Relaxed structures: AgTlTe

Films of AgTlTe with (010) faces were cut to different thicknesses. Each has the bulk's composition, and bare surfaces. The in-plane lattice was held at the bulk's, and all atoms relaxed.

AgTlTe (Pnma), relaxed in PBE (GPAW):
{"group": "Pnma", "cell": {"a": 8.757, "b": 4.919, "c": 8.036}, "sites": [["Ag", "4c", 0.1702, 0.25, 0.5879], ["Te", "4c", 0.1865, 0.75, 0.4034], ["Tl", "4c", 0.0125, 0.75, 0.8176]]}

The (010) surface of AgTlTe (Pnma), 4.9 Å film, relaxed in PBE (GPAW):
12
Lattice="8.0347 0 0 0 8.7579 0 0 0 15.4667" pbc="T T F"
Tl 0.318 0.657 5.926
Tl 3.7 5.036 5.926
Te 6.327 3.121 6.449
Te 5.725 7.5 6.449
Ag 4.733 1.2 7.564
Ag 7.319 5.579 7.564
Ag 0.715 3.179 7.902
Ag 3.302 7.558 7.902
Te 2.31 1.258 9.017
Te 1.708 5.637 9.017
Tl 4.335 3.722 9.54
Tl 7.717 8.101 9.54

The (010) surface of AgTlTe (Pnma), 7.4 Å film, relaxed in PBE (GPAW):
18
Lattice="8.0347 0 0 0 8.7579 0 0 0 17.9334" pbc="T T F"
Te 7.176 3.056 6.37
Te 4.876 7.435 6.37
Tl 2.229 4.153 6.599
Tl 1.789 8.532 6.599
Ag 5.078 1.387 7.046
Ag 6.974 5.766 7.046
Te 2.904 1.816 8.967
Ag 0.105 2.789 8.967
Tl 5.154 4.217 8.967
Te 1.113 6.195 8.967
Ag 3.913 7.168 8.967
Tl 6.898 8.596 8.967
Ag 5.078 1.387 10.887
Ag 6.974 5.766 10.887
Tl 2.229 4.153 11.334
Tl 1.789 8.532 11.334
Te 7.176 3.056 11.563
Te 4.876 7.435 11.563

The (010) surface of AgTlTe (Pnma), 9.9 Å film, relaxed in PBE (GPAW):
24
Lattice="8.0347 0 0 0 8.7579 0 0 0 20.4001" pbc="T T F"
Ag 5.966 0.774 6.248
Ag 6.086 5.153 6.248
Te 7.539 2.92 6.273
Te 4.513 7.299 6.273
Tl 2.582 4.183 6.729
Tl 1.436 8.562 6.729
Te 3.143 1.716 8.937
Ag 0.462 2.788 8.937
Te 0.875 6.095 8.937
Ag 3.556 7.167 8.937
Tl 5.54 4.336 9.165
Tl 6.512 8.715 9.165
Tl 1.523 0.043 11.235
Tl 2.494 4.422 11.235
Ag 4.479 1.591 11.463
Te 7.16 2.663 11.463
Ag 7.573 5.97 11.463
Te 4.892 7.042 11.463
Tl 6.599 0.196 13.671
Tl 5.453 4.575 13.671
Te 3.521 1.459 14.127
Te 0.496 5.838 14.127
Ag 1.949 3.605 14.152
Ag 2.068 7.984 14.152
